Relaxed structures: Mg2ZnO3

In Mg2ZnO3, one O atom in 15 (site 1 of 2) was replaced by H, N or Cl. All runs used one cell of 30 atoms, in which the atoms and the lattice relaxed.

H substituting for O (site 1 of 2) in Mg2ZnO3 (Immm), 1 in 15, relaxed in PBEsol (VASP):
30
Lattice="-4.5312 4.5195 2.1276 4.5312 4.5195 2.1276 0 6.0267 -4.2566" pbc="T T T"
Zn -0.008 6.029 -4.244
O -0.022 6.027 -2.129
Mg 1.5 7.539 -2.119
Mg -1.452 7.579 -2.135
O -2.97 9.011 -2.129
O 0.016 9.066 -2.113
O 2.949 9.067 -2.108
Mg -1.499 10.549 -2.116
Zn -0.005 3.013 0
O -1.579 4.531 -0.015
O 1.563 4.52 -0.028
Zn -0.008 6.024 -0.013
Mg 3.032 6.024 -0.013
O -1.582 7.505 -0.022
O 1.561 7.562 -0.001
Mg -3.031 9.033 -0.011
Zn -0.044 9.002 0.009
Mg 3.079 8.993 0.006
O -1.562 10.546 -0.001
H 1.635 10.546 -0.001
Zn -0.044 12.09 -0.011
Mg -3.039 6.018 0.096
Mg 1.493 4.527 2.031
O 0.007 6.018 2.138
O 2.953 6.015 2.142
Mg -1.498 7.533 2.127
Mg 1.499 7.533 2.127
O 0.007 9.047 2.116
O 0.016 12.026 2.111
O -2.968 6.025 2.155

N substituting for O (site 1 of 2) in Mg2ZnO3 (Immm), 1 in 15, spin-polarized, relaxed in PBEsol (VASP):
30
Lattice="-4.4897 4.4915 2.1244 4.4897 4.4915 2.1244 0 5.9877 -4.2469" pbc="T T T"
Zn 0.001 5.987 -4.242
O -0.004 8.971 -2.154
O -0.004 3.005 -2.092
O -0.001 5.988 -2.123
Mg -1.483 7.483 -2.124
Mg 1.486 7.485 -2.123
O 2.994 8.942 -2.124
O -2.957 8.989 -2.125
Mg -1.482 10.481 -2.116
Zn -0.004 2.994 0
O -1.526 4.493 0.009
O 1.537 4.487 0.004
Mg -3.006 5.992 0.014
Zn 0.001 5.989 -0.004
Mg 3.007 5.987 -0.006
O -1.495 7.525 0.002
O 1.533 7.479 0.003
Mg -3.004 8.983 0.002
Zn 0.025 9.017 0.007
Mg 3.006 8.985 0.003
O -1.575 10.48 0.001
N 1.436 10.48 0.001
Zn 0.025 11.942 -0.004
Mg 1.484 4.488 2.111
O -2.953 5.993 2.121
O -0.007 5.996 2.096
O 2.963 5.987 2.116
Mg -1.478 7.486 2.125
Mg 1.486 7.486 2.125
O -0.007 8.975 2.153

Cl substituting for O (site 1 of 2) in Mg2ZnO3 (Immm), 1 in 15, relaxed in PBEsol (VASP):
30
Lattice="-4.5952 4.584 2.1561 4.5952 4.584 2.1561 0 6.1202 -4.3296" pbc="T T T"
Zn -0.017 6.142 -4.301
O -0.013 6.118 -2.168
Mg -1.383 7.787 -2.224
O -2.987 9.171 -2.171
O 0.033 9.209 -2.185
O 2.968 9.22 -2.169
Mg 1.533 7.645 -2.141
Mg -1.497 10.714 -2.128
O 1.605 4.584 -0.085
Mg 3.098 6.106 -0.052
Zn -0.15 12.442 -0.057
Zn -0.013 3.058 -0.003
O -1.583 4.588 0.013
Zn -0.017 6.093 -0.036
O -4.562 7.611 0.004
O -1.627 7.599 -0.011
O 1.608 7.649 -0.01
Zn -0.15 8.962 0.032
Mg 3.212 9.033 0.043
Mg -3.062 9.174 -0.04
O -1.561 10.702 -0.012
Cl 1.498 10.702 -0.012
Mg -3.084 6.089 0.241
Mg 1.511 4.61 1.908
O 0.005 6.126 2.138
O 3.012 6.111 2.136
O -2.99 6.115 2.234
Mg -1.516 7.642 2.153
Mg 1.529 7.642 2.153
O 0.005 9.158 2.167
